Relaxed structures: ZrVN2

In ZrVN2, one V atom in 8 was replaced by Cr, Fe or Co. All runs used one cell of 32 atoms, in which the atoms and the lattice relaxed.

ZrVN2 (I41/amd), spin-polarized, not the ground state, relaxed in r2SCAN:
{"group": "I4_1/amd", "origin": 2, "cell": {"a": 4.446, "c": 8.789}, "sites": [["N", "8e", 0, 0.25, 0.1205], ["V", "4a", 0, 0.25, 0.875], ["Zr", "4b", 0, 0.25, 0.375]]}

ZrVN2 (I41/amd), spin-polarized, not the ground state, relaxed in PBEsol:
{"group": "I4_1/amd", "origin": 2, "cell": {"a": 4.381, "c": 8.602}, "sites": [["N", "8e", 0, 0.25, 0.1167], ["V", "4a", 0, 0.25, 0.875], ["Zr", "4b", 0, 0.25, 0.375]]}

Cr substituting for V in ZrVN2 (I41/amd), 1 in 8, spin-polarized, not the ground state, relaxed in r2SCAN:
{"group": "I-42m", "cell": {"a": 6.286, "c": 17.564}, "sites": [["Cr", "2b", 0, 0, 0.5], ["N", "4e", 0, 0, 0.1231], ["N", "4e", 0, 0, 0.3793], ["N", "8h", 0, 0.5, 0.1274], ["N", "8i", 0.2451, 0.2451, 0.4971], ["N", "8i", 0.2499, 0.2499, 0.7515], ["V", "2a", 0, 0, 0], ["V", "4d", 0, 0.5, 0.25], ["V", "8i", 0.2497, 0.2497, 0.3733], ["Zr", "4c", 0, 0.5, 0], ["Zr", "4e", 0, 0, 0.2501], ["Zr", "8i", 0.2487, 0.2487, 0.125]]}

Cr substituting for V in ZrVN2 (I41/amd), 1 in 8, spin-polarized, not the ground state, relaxed in PBEsol:
{"group": "I-42m", "cell": {"a": 6.2, "c": 17.198}, "sites": [["Cr", "2b", 0, 0, 0.5], ["N", "4e", 0, 0, 0.1197], ["N", "4e", 0, 0, 0.3796], ["N", "8h", 0, 0.5, 0.1292], ["N", "8i", 0.2473, 0.2473, 0.4954], ["N", "8i", 0.2499, 0.2499, 0.7534], ["V", "2a", 0, 0, 0], ["V", "4d", 0, 0.5, 0.25], ["V", "8i", 0.2465, 0.2465, 0.8736], ["Zr", "4c", 0, 0.5, 0], ["Zr", "4e", 0, 0, 0.2496], ["Zr", "8i", 0.2497, 0.2497, 0.6249]]}

Fe substituting for V in ZrVN2 (I41/amd), 1 in 8, spin-polarized, not the ground state, relaxed in r2SCAN:
{"group": "I-42m", "cell": {"a": 6.291, "c": 17.574}, "sites": [["Fe", "2b", 0, 0, 0.5], ["N", "4e", 0, 0, 0.1228], ["N", "4e", 0, 0, 0.376], ["N", "8h", 0, 0.5, 0.1271], ["N", "8i", 0.2445, 0.2445, 0.9987], ["N", "8i", 0.2499, 0.2499, 0.7524], ["V", "2a", 0, 0, 0], ["V", "4d", 0, 0.5, 0.25], ["V", "8i", 0.2495, 0.2495, 0.3771], ["Zr", "4c", 0, 0.5, 0], ["Zr", "4e", 0, 0, 0.2499], ["Zr", "8i", 0.2492, 0.2492, 0.6245]]}

Fe substituting for V in ZrVN2 (I41/amd), 1 in 8, spin-polarized, not the ground state, relaxed in PBEsol:
{"group": "I-42m", "cell": {"a": 6.203, "c": 17.215}, "sites": [["Fe", "2b", 0, 0, 0.5], ["N", "4e", 0, 0, 0.1206], ["N", "4e", 0, 0, 0.3772], ["N", "8h", 0, 0.5, 0.129], ["N", "8i", 0.2433, 0.2433, 0.9958], ["N", "8i", 0.25, 0.25, 0.7536], ["V", "2a", 0, 0, 0], ["V", "4d", 0, 0.5, 0.25], ["V", "8i", 0.2472, 0.2472, 0.3753], ["Zr", "4c", 0, 0.5, 0], ["Zr", "4e", 0, 0, 0.2492], ["Zr", "8i", 0.2493, 0.2493, 0.6243]]}

Co substituting for V in ZrVN2 (I41/amd), 1 in 8, spin-polarized, not the ground state, relaxed in r2SCAN:
{"group": "I-42m", "cell": {"a": 6.287, "c": 17.578}, "sites": [["Co", "2b", 0, 0, 0.5], ["N", "4e", 0, 0, 0.1225], ["N", "4e", 0, 0, 0.3735], ["N", "8h", 0, 0.5, 0.127], ["N", "8i", 0.2438, 0.2438, 0.9984], ["N", "8i", 0.2498, 0.2498, 0.752], ["V", "2a", 0, 0, 0], ["V", "4d", 0, 0.5, 0.25], ["V", "8i", 0.2492, 0.2492, 0.3775], ["Zr", "4c", 0, 0.5, 0], ["Zr", "4e", 0, 0, 0.2489], ["Zr", "8i", 0.247, 0.247, 0.6238]]}

Co substituting for V in ZrVN2 (I41/amd), 1 in 8, spin-polarized, not the ground state, relaxed in PBEsol (doubtful):
{"group": "I-42m", "cell": {"a": 6.208, "c": 17.21}, "sites": [["Co", "2b", 0, 0, 0.5], ["N", "4e", 0, 0, 0.1205], ["N", "4e", 0, 0, 0.3757], ["N", "8h", 0, 0.5, 0.1288], ["N", "8i", 0.2455, 0.2455, 0.9959], ["N", "8i", 0.2499, 0.2499, 0.7532], ["V", "2a", 0, 0, 0], ["V", "4d", 0, 0.5, 0.25], ["V", "8i", 0.2435, 0.2435, 0.8756], ["Zr", "4c", 0, 0.5, 0], ["Zr", "4e", 0, 0, 0.2485], ["Zr", "8i", 0.2465, 0.2465, 0.6237]]}
